Computed properties of Ca3Zn2CdS3Se3 (P31m)

This crystal was modelled from MgZnSSe (P3m1; itself made from ZnSe by substitution) by replacing 33.3% of the Zn by Cd in an ordered pattern, then replacing Mg by Ca.

r2SCAN: meta-GGA DFT (our DFT code), gave the structure
HSE06@PBE: hybrid DFT (GPAW), at the r2SCAN geometry
PBEsol: plane-wave DFT (our DFT code), relaxed for itself

Computing times, on virtual CPUs of a shared Intel Xeon (Granite Rapids) server
Method | k-points | One run
r2SCAN (our DFT code) | 4×4×4 | 77 s on 1 CPU
r2SCAN (VASP) | 4×4×4 | not given
PBEsol (our DFT code) | 4×4×4 | 47 s on 1 CPU
HSE06@PBE (GPAW) | 2×2×2 | not given
One run is the wall time to compute the 12-atom cell from scratch, at fixed geometry with those k-points, plus any analysis of its bands, orbitals and charges, which differs between methods.

The formation energy's elemental references include the S8 molecule.

The crystal is trigonal (P31m). Its primitive cell in fractional coordinates:
a, b, c = 6.88, 7.492, 7.492 Å; α, β, γ = 120°, 90°, 90°
Ca 0.4825 0.9956 0.6623
Ca 0.4825 0.3333 0.3377
Ca 0.4825 0.671 0
S 0.3733 0.3333 0
S 0.3491 0.6667 0.6667
S 0.3491 0 0.3333
Cd 0.0019 0.3333 0
Zn 0.0124 0.6667 0.6667
Zn 0.0124 0 0.3333
Se 0.9014 0.9799 0.6465
Se 0.9014 0.3333 0.3535
Se 0.9014 0.6868 0

At 0 K, the machine-learned potential PET-OMAD-S finds almost no stiffness against one strain.

Property | r2SCAN | HSE06@PBE | PBEsol
Band gap (eV) | 2.05 | 2.42 | 1.53
Formation energy (eV/atom) | −1.455 | n/a | −1.232
Volume per atom (Å³) | 27.87 | n/a | 27.21
Harmonic-mean electron mass (m_e) | 0.183 | n/a | 0.152

In r2SCAN the gap is direct; the valence edge is mainly Se p; the conduction edge is mainly Zn s, Se s and Cd s.